Relaxed structures: Ba2SnO4

In Ba2SnO4, one O atom in 20 (next to 2 Sn) was replaced by P, S or Se. All runs used one cell of 35 atoms, in which the atoms and the lattice relaxed.

P substituting for O (next to 2 Sn) in Ba2SnO4 (I4/mmm), 1 in 20, spin-polarized, relaxed in HSE06:
{"group": "C2/m", "cell": {"a": 13.328, "b": 13.254, "c": 9.468, "beta": 134.06}, "sites": [["Ba", "4g", 0, 0.1446, 0], ["Ba", "8j", 0.1044, 0.3503, 0.3828], ["Ba", "8j", 0.198, 0.1468, 0.7968], ["O", "2c", 0, 0, 0.5], ["O", "4g", 0, 0.3449, 0], ["O", "4i", 0.0922, 0, 0.8801], ["O", "4i", 0.114, 0.5, 0.9271], ["O", "4i", 0.1808, 0, 0.2742], ["O", "4i", 0.1959, 0.5, 0.3031], ["O", "8j", 0.1092, 0.1551, 0.4127], ["O", "8j", 0.2209, 0.3443, 0.8339], ["P", "2d", 0, 0.5, 0.5], ["Sn", "2b", 0, 0.5, 0], ["Sn", "4i", 0.1032, 0, 0.4044], ["Sn", "4i", 0.2234, 0.5, 0.8361]]}

P substituting for O (next to 2 Sn) in Ba2SnO4 (I4/mmm), 1 in 20, spin-polarized, relaxed in PBEsol:
{"group": "C2/m", "cell": {"a": 13.319, "b": 13.169, "c": 9.456, "beta": 134.13}, "sites": [["Ba", "4g", 0, 0.1448, 0], ["Ba", "8j", 0.1048, 0.3505, 0.3837], ["Ba", "8j", 0.1981, 0.1466, 0.7967], ["O", "2c", 0, 0, 0.5], ["O", "4g", 0, 0.3429, 0], ["O", "4i", 0.0924, 0, 0.8807], ["O", "4i", 0.1133, 0.5, 0.9256], ["O", "4i", 0.1817, 0, 0.2758], ["O", "4i", 0.1965, 0.5, 0.302], ["O", "8j", 0.109, 0.157, 0.4128], ["O", "8j", 0.221, 0.3421, 0.8337], ["P", "2d", 0, 0.5, 0.5], ["Sn", "2b", 0, 0.5, 0], ["Sn", "4i", 0.1034, 0, 0.4048], ["Sn", "4i", 0.2224, 0.5, 0.8344]]}

P substituting for O (next to 2 Sn) in Ba2SnO4 (I4/mmm), 1 in 20, spin-polarized, relaxed in r2SCAN:
{"group": "C2/m", "cell": {"a": 13.34, "b": 13.321, "c": 9.472, "beta": 134.08}, "sites": [["Ba", "4g", 0, 0.1451, 0], ["Ba", "8j", 0.1044, 0.35, 0.3841], ["Ba", "8j", 0.1978, 0.1468, 0.7961], ["O", "2c", 0, 0, 0.5], ["O", "4g", 0, 0.3449, 0], ["O", "4i", 0.0927, 0, 0.8811], ["O", "4i", 0.114, 0.5, 0.9269], ["O", "4i", 0.1811, 0, 0.2747], ["O", "4i", 0.1964, 0.5, 0.3032], ["O", "8j", 0.1077, 0.155, 0.411], ["O", "8j", 0.2196, 0.3441, 0.8315], ["P", "2d", 0, 0.5, 0.5], ["Sn", "2b", 0, 0.5, 0], ["Sn", "4i", 0.103, 0, 0.404], ["Sn", "4i", 0.2226, 0.5, 0.8349]]}

S substituting for O (next to 2 Sn) in Ba2SnO4 (I4/mmm), 1 in 20, relaxed in HSE06:
{"group": "C2/m", "cell": {"a": 13.261, "b": 13.233, "c": 9.415, "beta": 133.81}, "sites": [["Ba", "4g", 0, 0.1454, 0], ["Ba", "8j", 0.104, 0.351, 0.3876], ["Ba", "8j", 0.1986, 0.1474, 0.798], ["O", "2c", 0, 0, 0.5], ["O", "4g", 0, 0.3451, 0], ["O", "4i", 0.0897, 0, 0.8801], ["O", "4i", 0.1108, 0.5, 0.9192], ["O", "4i", 0.1887, 0, 0.2841], ["O", "4i", 0.196, 0.5, 0.3009], ["O", "8j", 0.1091, 0.1554, 0.4126], ["O", "8j", 0.2241, 0.3448, 0.838], ["S", "2d", 0, 0.5, 0.5], ["Sn", "2b", 0, 0.5, 0], ["Sn", "4i", 0.104, 0, 0.4058], ["Sn", "4i", 0.2235, 0.5, 0.8358]]}

S substituting for O (next to 2 Sn) in Ba2SnO4 (I4/mmm), 1 in 20, relaxed in PBEsol:
{"group": "C2/m", "cell": {"a": 13.258, "b": 13.138, "c": 9.408, "beta": 133.87}, "sites": [["Ba", "4g", 0, 0.1455, 0], ["Ba", "8j", 0.1047, 0.3513, 0.3882], ["Ba", "8j", 0.1989, 0.1473, 0.7985], ["O", "2c", 0, 0, 0.5], ["O", "4g", 0, 0.3431, 0], ["O", "4i", 0.0896, 0, 0.8802], ["O", "4i", 0.1095, 0.5, 0.917], ["O", "4i", 0.1902, 0, 0.2866], ["O", "4i", 0.1965, 0.5, 0.2997], ["O", "8j", 0.1094, 0.1573, 0.4129], ["O", "8j", 0.2246, 0.3427, 0.8384], ["S", "2d", 0, 0.5, 0.5], ["Sn", "2b", 0, 0.5, 0], ["Sn", "4i", 0.1041, 0, 0.4064], ["Sn", "4i", 0.223, 0.5, 0.8348]]}

S substituting for O (next to 2 Sn) in Ba2SnO4 (I4/mmm), 1 in 20, relaxed in r2SCAN:
{"group": "C2/m", "cell": {"a": 13.273, "b": 13.294, "c": 9.42, "beta": 133.84}, "sites": [["Ba", "4h", 0, 0.3541, 0.5], ["Ba", "8j", 0.1039, 0.1494, 0.8884], ["Ba", "8j", 0.1984, 0.3525, 0.2974], ["O", "2b", 0, 0.5, 0], ["O", "4h", 0, 0.1549, 0.5], ["O", "4i", 0.0901, 0.5, 0.3807], ["O", "4i", 0.1106, 0, 0.4188], ["O", "4i", 0.1891, 0.5, 0.7846], ["O", "4i", 0.1963, 0, 0.801], ["O", "8j", 0.1081, 0.3446, 0.9112], ["O", "8j", 0.223, 0.1554, 0.336], ["S", "2a", 0, 0, 0], ["Sn", "2c", 0, 0, 0.5], ["Sn", "4i", 0.1039, 0.5, 0.9056], ["Sn", "4i", 0.2231, 0, 0.3351]]}

Se substituting for O (next to 2 Sn) in Ba2SnO4 (I4/mmm), 1 in 20, relaxed in HSE06:
{"group": "C2/m", "cell": {"a": 13.308, "b": 13.231, "c": 9.476, "beta": 133.51}, "sites": [["Ba", "4g", 0, 0.1446, 0], ["Ba", "8j", 0.1041, 0.3491, 0.3798], ["Ba", "8j", 0.1979, 0.1476, 0.7973], ["O", "2c", 0, 0, 0.5], ["O", "4g", 0, 0.3451, 0], ["O", "4i", 0.0876, 0, 0.8744], ["O", "4i", 0.1133, 0.5, 0.9244], ["O", "4i", 0.1842, 0, 0.2772], ["O", "4i", 0.1952, 0.5, 0.3008], ["O", "8j", 0.112, 0.1552, 0.4162], ["O", "8j", 0.2309, 0.345, 0.8499], ["Se", "2d", 0, 0.5, 0.5], ["Sn", "2b", 0, 0.5, 0], ["Sn", "4i", 0.1049, 0, 0.4068], ["Sn", "4i", 0.2289, 0.5, 0.8444]]}

Se substituting for O (next to 2 Sn) in Ba2SnO4 (I4/mmm), 1 in 20, relaxed in PBEsol:
{"group": "C2/m", "cell": {"a": 13.308, "b": 13.137, "c": 9.467, "beta": 133.58}, "sites": [["Ba", "4g", 0, 0.1446, 0], ["Ba", "8j", 0.1049, 0.3495, 0.3807], ["Ba", "8j", 0.1982, 0.1476, 0.7977], ["O", "2c", 0, 0, 0.5], ["O", "4g", 0, 0.343, 0], ["O", "4i", 0.0874, 0, 0.8745], ["O", "4i", 0.1121, 0.5, 0.922], ["O", "4i", 0.1859, 0, 0.2802], ["O", "4i", 0.1958, 0.5, 0.2993], ["O", "8j", 0.1123, 0.1571, 0.4168], ["O", "8j", 0.2315, 0.3429, 0.8503], ["Se", "2d", 0, 0.5, 0.5], ["Sn", "2b", 0, 0.5, 0], ["Sn", "4i", 0.1051, 0, 0.4076], ["Sn", "4i", 0.2285, 0.5, 0.8434]]}

Se substituting for O (next to 2 Sn) in Ba2SnO4 (I4/mmm), 1 in 20, relaxed in r2SCAN:
{"group": "C2/m", "cell": {"a": 13.322, "b": 13.297, "c": 9.478, "beta": 133.54}, "sites": [["Ba", "4g", 0, 0.1452, 0], ["Ba", "8j", 0.1042, 0.3489, 0.3813], ["Ba", "8j", 0.1978, 0.1477, 0.7968], ["O", "2c", 0, 0, 0.5], ["O", "4g", 0, 0.3451, 0], ["O", "4i", 0.088, 0, 0.8753], ["O", "4i", 0.1131, 0.5, 0.9239], ["O", "4i", 0.1848, 0, 0.2783], ["O", "4i", 0.1957, 0.5, 0.301], ["O", "8j", 0.1105, 0.1551, 0.4144], ["O", "8j", 0.2295, 0.3448, 0.8473], ["Se", "2d", 0, 0.5, 0.5], ["Sn", "2b", 0, 0.5, 0], ["Sn", "4i", 0.1047, 0, 0.4065], ["Sn", "4i", 0.2284, 0.5, 0.8436]]}
